Ca2AlSn3Ge4 (Cm)

Ca2AlSn3Ge4 was modelled from YAl2Ge2 (P-3m1) by replacing Y by Ca, then replacing 75% of the Al by Sn in an ordered pattern.

Structure relaxed by r2SCAN in a DFT program. Relaxed separately: PBEsol and the machine-learned potential PET-MAD-S 1.6.

Computing times, on virtual CPUs of a shared AMD EPYC server
Method | k-points | One run
r2SCAN | 10×10×10 | 3.5 min on 4 CPUs
PBEsol | 10×10×10 | 6.1 min on 2 CPUs
HSE06 | 10×10×10 | 3 min on 16 CPUs
PET-MAD-S 1.6 | n/a | under 1 s on 1 CPU
One run is the wall time to compute the 10-atom cell from scratch, at fixed geometry with those k-points, plus any analysis of its bands, orbitals and charges, which differs between methods.

The density of states is a broadened average over interpolated bands, and can be 20% or more from the value at the Fermi level itself. The k-mesh alone changes the proportions of a cell here by 3.4%, so axial ratios and single lattice constants are uncertain by about that much.

The crystal is monoclinic, Cm (No. 8), with a = 15.772 Å, b = 4.606 Å, c = 8.052 Å, β = 120.5°. Its sites are Sn 2a (0.6762, 0, 0.349), 2a (0.1760, 0, 0.836), 2a (0.8297, 0, 0.165); Al 2a (0.3183, 0, 0.649); Ge 2a (0.8755, 0, 0.560), 2a (0.3765, 0, 0.024), 2a (0.6259, 0, 0.961), 2a (0.1243, 0, 0.456); Ca 2a (0.0010, 0, 0.000), 2a (0.4965, 0, 0.500).

Property | r2SCAN | PBEsol | PET-MAD-S 1.6
Formation energy (eV/atom) | −0.232 | −0.263 | −0.223
Volume per atom (Å³) | 25.19 | 24.45 | 25.26
Bulk modulus (GPa) | n/a | n/a | 45
Density of states within 0.4 eV of E_F (states/eV per atom) | 0.20 | 0.23 | n/a

It has no band gap in r2SCAN. It has none in HSE06 either.

At 0 K, r2SCAN finds no imaginary vibration at the zone centre.